Relaxed structures: Ni3S2

In Ni3S2, every Ni atom was replaced by Ti, V or Cd. Each began in the structure of Ni3S2, and the atoms and the lattice relaxed within its symmetry.

Ni3S2 (R32), relaxed in PBE (VASP):
{"group": "R32", "cell": {"a": 5.726, "c": 7.135}, "sites": [["Ni", "9e", 0, 0.7441, 0.5], ["S", "6c", 0, 0, 0.2553]]}

Ni3S2 (R32), relaxed in LDA (Quantum ESPRESSO):
{"group": "R32", "cell": {"a": 5.584, "c": 6.93}, "sites": [["Ni", "9e", 0, 0.7447, 0.5], ["S", "6c", 0, 0, 0.2523]]}

Ni3S2 (R32), relaxed in TPSS (VASP):
{"group": "R32", "cell": {"a": 5.711, "c": 7.032}, "sites": [["Ni", "9e", 0, 0.7474, 0.5], ["S", "6c", 0, 0, 0.25]]}

Ti3S2 (R32), relaxed in PBE (VASP):
{"group": "R32", "cell": {"a": 5.435, "c": 9.711}, "sites": [["S", "6c", 0, 0, 0.332], ["Ti", "9e", 0, 0.664, 0.5]]}

Ti3S2 (R32), relaxed in LDA (Quantum ESPRESSO):
{"group": "R32", "cell": {"a": 5.32, "c": 9.519}, "sites": [["S", "6c", 0, 0, 0.3324], ["Ti", "9e", 0, 0.6634, 0.5]]}

V3S2 (R32), relaxed in LDA (Quantum ESPRESSO):
{"group": "R32", "cell": {"a": 5.06, "c": 9.136}, "sites": [["S", "6c", 0, 0, 0.3294], ["V", "9e", 0, 0.6638, 0.5]]}

V3S2 (R32), relaxed in TPSS (VASP):
{"group": "R32", "cell": {"a": 5.127, "c": 9.38}, "sites": [["S", "6c", 0, 0, 0.3313], ["V", "9e", 0, 0.66, 0.5]]}

V3S2 (R32), held on the lattice of Ni3S2, relaxed in PBE (VASP):
{"group": "R32", "cell": {"a": 5.726, "c": 7.135}, "sites": [["S", "6c", 0, 0, 0.2784], ["V", "9e", 0, 0.7099, 0.5]]}

V3S2 (R32), held on the lattice of Ni3S2, relaxed in LDA (Quantum ESPRESSO):
{"group": "R32", "cell": {"a": 5.584, "c": 6.93}, "sites": [["S", "6c", 0, 0, 0.2647], ["V", "9e", 0, 0.7206, 0.5]]}
